Relaxed structures: PtCu6

Films of PtCu6 with (10-11) faces were cut to different thicknesses. Each has the bulk's composition, and bare surfaces. Indices refer to the conventional cell of the ordered crystal (R-3m). On the cubic axes of the simpler crystal in which Cu and Pt aren't told apart, (10-11) is of the type {433}. The in-plane lattice was held at the bulk's, and all atoms relaxed.

PtCu6 (R-3m), relaxed in r2SCAN+D3(BJ):
{"group": "R-3m", "cell": {"a": 4.056, "c": 17.481}, "sites": [["Cu", "6c", 0, 0, 0.1446], ["Cu", "6c", 0, 0, 0.2807], ["Cu", "6c", 0, 0, 0.428], ["Pt", "3a", 0, 0, 0]]}

The (10-11) surface of PtCu6 (R-3m), 3.5 Å film, relaxed in r2SCAN:
7
Lattice="6.3247 0.0005 0 -1.3201 3.8668 0 0 0 15.955" pbc="T T F"
Cu 1.841 0.628 6.836
Cu 4.485 3.69 6.836
Cu 4.018 1.372 7.977
Pt 0 2.159 7.977
Cu 2.307 2.946 7.977
Cu 1.841 0.628 9.119
Cu 4.485 3.69 9.119

The (10-11) surface of PtCu6 (R-3m), 3.5 Å film, relaxed in PBEsol:
7
Lattice="6.2979 0 0 -1.3149 3.8514 0 0 0 15.955" pbc="T T F"
Cu 1.832 0.626 6.839
Cu 4.465 3.675 6.839
Cu 4.001 1.366 7.977
Pt 0 2.15 7.977
Cu 2.297 2.934 7.978
Cu 1.833 0.626 9.116
Cu 4.466 3.675 9.116

The (10-11) surface of PtCu6 (R-3m), 3.5 Å film, relaxed in r2SCAN+D3(BJ):
7
Lattice="6.2796 0.0008 0 -1.3105 3.8387 0 0 0 15.955" pbc="T T F"
Cu 1.834 0.626 6.831
Cu 4.447 3.661 6.831
Cu 3.987 1.361 7.977
Pt 0 2.143 7.977
Cu 2.293 2.926 7.977
Cu 1.834 0.626 9.124
Cu 4.447 3.661 9.124

The (10-11) surface of PtCu6 (R-3m), 6.9 Å film, relaxed in r2SCAN:
14
Lattice="6.3247 0.0005 0 -1.3201 3.8668 0 0 0 19.4102" pbc="T T F"
Cu 1.928 0.658 6.785
Cu 4.544 3.71 7.002
Cu 2.357 2.963 7.608
Pt 0.028 2.168 7.814
Cu 3.99 1.362 8.389
Cu 1.712 0.584 9.105
Cu 4.307 3.629 9.367
Cu 2.018 2.848 10.043
Cu -0.391 2.025 10.305
Cu 3.655 1.248 11.022
Pt 1.293 0.441 11.596
Cu 3.968 3.513 11.802
Cu 1.781 2.767 12.408
Cu -0.608 1.951 12.625

The (10-11) surface of PtCu6 (R-3m), 6.9 Å film, relaxed in PBEsol:
14
Lattice="6.2979 0 0 -1.3149 3.8514 0 0 0 19.4102" pbc="T T F"
Cu 1.917 0.654 6.793
Cu 4.526 3.695 7.01
Cu 2.348 2.952 7.611
Pt 0.028 2.16 7.824
Cu 3.973 1.357 8.394
Cu 1.702 0.581 9.107
Cu 4.292 3.615 9.37
Cu 2.006 2.835 10.04
Cu -0.387 2.018 10.304
Cu 3.639 1.242 11.016
Pt 1.287 0.439 11.586
Cu 3.95 3.499 11.799
Cu 1.772 2.755 12.4
Cu -0.602 1.945 12.617

The (10-11) surface of PtCu6 (R-3m), 6.9 Å film, relaxed in r2SCAN+D3(BJ):
14
Lattice="6.2796 0.0008 0 -1.3105 3.8387 0 0 0 19.4102" pbc="T T F"
Cu 1.901 0.649 6.778
Cu 4.484 3.674 6.983
Cu 2.322 2.936 7.619
Pt 0.004 2.144 7.815
Cu 3.942 1.346 8.401
Cu 1.691 0.577 9.102
Cu 4.276 3.603 9.355
Cu 2.004 2.827 10.055
Cu -0.38 2.013 10.308
Cu 3.649 1.246 11.009
Pt 1.308 0.446 11.595
Cu 3.959 3.495 11.791
Cu 1.797 2.756 12.427
Cu -0.59 1.942 12.632

The (10-11) surface of PtCu6 (R-3m), 10.4 Å film, relaxed in r2SCAN:
21
Lattice="6.3247 0.0005 0 -1.3201 3.8668 0 0 0 22.8654" pbc="T T F"
Cu 2.055 0.702 6.715
Cu 4.653 3.747 7.116
Cu 2.467 3.001 7.666
Pt 0.157 2.212 7.754
Cu 4.133 1.411 8.319
Cu 1.823 0.622 9.01
Cu 4.307 3.629 9.511
Cu 1.994 2.84 10.125
Cu -0.349 2.04 10.29
Cu 3.734 1.275 10.866
Pt 1.32 0.451 11.433
Cu 3.912 3.494 11.999
Cu 1.67 2.729 12.576
Cu 5.651 1.929 12.741
Cu 3.338 1.14 13.354
Cu 0.818 0.279 13.856
Cu 3.513 3.358 14.547
Pt 1.164 2.556 15.111
Cu 5.179 1.768 15.199
Cu 2.992 1.022 15.75
Cu 0.586 0.2 16.151

The (10-11) surface of PtCu6 (R-3m), 10.4 Å film, relaxed in PBEsol:
21
Lattice="6.2979 0 0 -1.3149 3.8514 0 0 0 22.8654" pbc="T T F"
Cu 2.04 0.697 6.731
Cu 4.634 3.732 7.125
Cu 2.456 2.988 7.673
Pt 0.154 2.203 7.777
Cu 4.114 1.404 8.331
Cu 1.812 0.619 9.02
Cu 4.295 3.617 9.515
Cu 1.984 2.828 10.125
Cu -0.346 2.032 10.298
Cu 3.719 1.27 10.869
Pt 1.315 0.449 11.433
Cu 3.894 3.48 11.997
Cu 1.66 2.717 12.567
Cu 5.629 1.922 12.74
Cu 3.317 1.133 13.35
Cu 0.818 0.279 13.845
Cu 3.499 3.345 14.535
Pt 1.16 2.546 15.089
Cu 5.157 1.761 15.192
Cu 2.978 1.017 15.741
Cu 0.589 0.201 16.134

The (10-11) surface of PtCu6 (R-3m), 10.4 Å film, relaxed in r2SCAN+D3(BJ):
21
Lattice="6.2796 0.0008 0 -1.3105 3.8387 0 0 0 22.8654" pbc="T T F"
Cu 2.006 0.685 6.717
Cu 4.574 3.705 7.094
Cu 2.412 2.967 7.669
Pt 0.11 2.181 7.771
Cu 4.06 1.386 8.352
Cu 1.781 0.608 9.014
Cu 4.278 3.603 9.499
Cu 1.98 2.819 10.118
Cu -0.356 2.021 10.305
Cu 3.702 1.264 10.883
Pt 1.311 0.448 11.433
Cu 3.889 3.471 11.983
Cu 1.668 2.712 12.561
Cu 5.612 1.916 12.747
Cu 3.313 1.131 13.366
Cu 0.841 0.287 13.852
Cu 3.532 3.349 14.513
Pt 1.202 2.553 15.094
Cu 5.179 1.768 15.196
Cu 3.017 1.03 15.771
Cu 0.616 0.21 16.148
